Relaxed structures: Nb2SeS3Br4

Sheets with different numbers of (001) layers were taken from layered Nb2SeS3Br4, stacked as in the bulk. Indices refer to the conventional cell of the ordered crystal (Cm). Each sheet stands free in vacuum, and its atoms and in-plane lattice relaxed.

Nb2SeS3Br4 (Cm), relaxed in r2SCAN+D3(BJ):
{"group": "Cm", "cell": {"a": 6.624, "b": 11.461, "c": 6.895, "beta": 110.15}, "sites": [["Br", "4b", 0.2321, 0.2045, 0.7653], ["Br", "4b", 0.2718, 0.2945, 0.2384], ["Nb", "4b", 0.0012, 0.1255, 0.0009], ["S", "2a", 0.1379, 0, 0.3136], ["S", "2a", 0.3247, 0, 0.1373], ["S", "2a", 0.374, 0.5, 0.6864], ["Se", "2a", 0.1532, 0.5, 0.8534]]}

A sheet of Nb2SeS3Br4 (Cm), 1 layer, relaxed in r2SCAN+D3(BJ):
10
Lattice="6.6472 0 0 -3.3236 5.7217 0 0 0 17.0648" pbc="T T F"
S 0.106 0 6.499
Br 4.557 2.339 6.997
Br 1.234 3.383 6.997
Se 1.953 0 7.603
Nb -0.006 1.437 8.536
Nb 3.318 4.284 8.536
S 4.82 0 9.406
Br 2.07 2.352 10.088
Br -1.254 3.37 10.088
S 6.467 0 10.56

A sheet of Nb2SeS3Br4 (Cm), 1 layer, relaxed in PBE+D3(BJ):
10
Lattice="6.6008 0 0 -3.3004 5.7063 0 0 0 17.0648" pbc="T T F"
S 0.099 0 6.496
Br 4.522 2.33 6.993
Br 1.221 3.377 6.993
Se 1.963 0 7.606
Nb -0.007 1.442 8.536
Nb 3.294 4.265 8.536
S 4.766 0 9.402
Br 2.06 2.341 10.092
Br -1.24 3.366 10.092
S 6.425 0 10.564

A sheet of Nb2SeS3Br4 (Cm), 2 layers, relaxed in r2SCAN+D3(BJ):
20
Lattice="6.6358 0 0 -3.3179 5.7255 0 0 0 23.4778" pbc="T T F"
S 0.103 0 6.459
Br 4.546 2.339 6.956
Br 1.228 3.387 6.956
Se 1.95 0 7.562
Nb -0.008 1.438 8.495
Nb 3.31 4.288 8.495
S 4.807 0 9.374
Br 2.073 2.358 10.037
Br -1.245 3.367 10.037
S 6.459 0 10.52
S 2.451 0 12.954
Br 0.263 2.343 13.464
Br 3.581 3.382 13.464
Se 4.309 0 14.037
Nb 2.353 1.438 14.991
Nb -0.965 4.288 14.991
S 0.533 0 15.863
Br 4.43 2.348 16.541
Br 1.112 3.377 16.541
S 2.183 0 17.014

A sheet of Nb2SeS3Br4 (Cm), 2 layers, relaxed in PBE+D3(BJ):
20
Lattice="6.5874 0 0 -3.2937 5.7117 0 0 0 23.4778" pbc="T T F"
S 0.098 0 6.486
Br 4.512 2.33 6.982
Br 1.218 3.381 6.982
Se 1.963 0 7.594
Nb -0.006 1.442 8.525
Nb 3.288 4.27 8.525
S 4.754 0 9.4
Br 2.067 2.347 10.066
Br -1.226 3.365 10.066
S 6.417 0 10.554
S 2.42 0 12.922
Br 0.252 2.334 13.436
Br 3.546 3.378 13.436
Se 4.297 0 14.005
Nb 2.332 1.442 14.962
Nb -0.962 4.27 14.962
S 0.506 0 15.832
Br 4.401 2.337 16.514
Br 1.108 3.375 16.514
S 2.168 0 16.989

A sheet of Nb2SeS3Br4 (Cm), 3 layers, relaxed in r2SCAN+D3(BJ):
30
Lattice="6.6313 0 0 -3.3157 5.7266 0 0 0 29.8907" pbc="T T F"
S 0.098 0 6.427
Br 4.537 2.339 6.924
Br 1.222 3.387 6.924
Se 1.945 0 7.53
Nb -0.013 1.438 8.463
Nb 3.303 4.289 8.463
S 4.797 0 9.341
Br 2.067 2.358 10.004
Br -1.249 3.368 10.004
S 6.449 0 10.488
S 2.444 0 12.914
Br 0.258 2.341 13.424
Br 3.574 3.386 13.424
Se 4.303 0 13.996
Nb 2.349 1.438 14.95
Nb -0.967 4.289 14.95
S 0.529 0 15.832
Br 4.433 2.353 16.488
Br 1.117 3.374 16.488
S 2.184 0 16.974
S 4.809 0 19.399
Br 2.623 2.344 19.909
Br -0.693 3.383 19.909
Se 0.036 0 20.482
Nb 4.712 1.438 21.436
Nb 1.397 4.289 21.436
S 2.892 0 22.308
Br 0.157 2.348 22.986
Br 3.473 3.378 22.986
S 4.541 0 23.459

A sheet of Nb2SeS3Br4 (Cm), 3 layers, relaxed in PBE+D3(BJ):
30
Lattice="6.5826 0 0 -3.2913 5.7159 0 0 0 29.8907" pbc="T T F"
S 0.093 0 6.509
Br 4.504 2.332 7.005
Br 1.213 3.384 7.005
Se 1.959 0 7.616
Nb -0.009 1.442 8.547
Nb 3.282 4.274 8.547
S 4.746 0 9.424
Br 2.064 2.35 10.086
Br -1.227 3.366 10.086
S 6.411 0 10.576
S 2.416 0 12.913
Br 0.251 2.333 13.428
Br 3.542 3.383 13.428
Se 4.296 0 13.991
Nb 2.333 1.442 14.951
Nb -0.958 4.274 14.951
S 0.508 0 15.832
Br 4.413 2.341 16.485
Br 1.121 3.374 16.485
S 2.177 0 16.977
S 4.756 0 19.313
Br 2.591 2.337 19.828
Br -0.701 3.379 19.828
Se 0.051 0 20.393
Nb 4.67 1.442 21.352
Nb 1.379 4.274 21.352
S 2.844 0 22.222
Br 0.156 2.338 22.904
Br 3.447 3.378 22.904
S 4.507 0 23.378
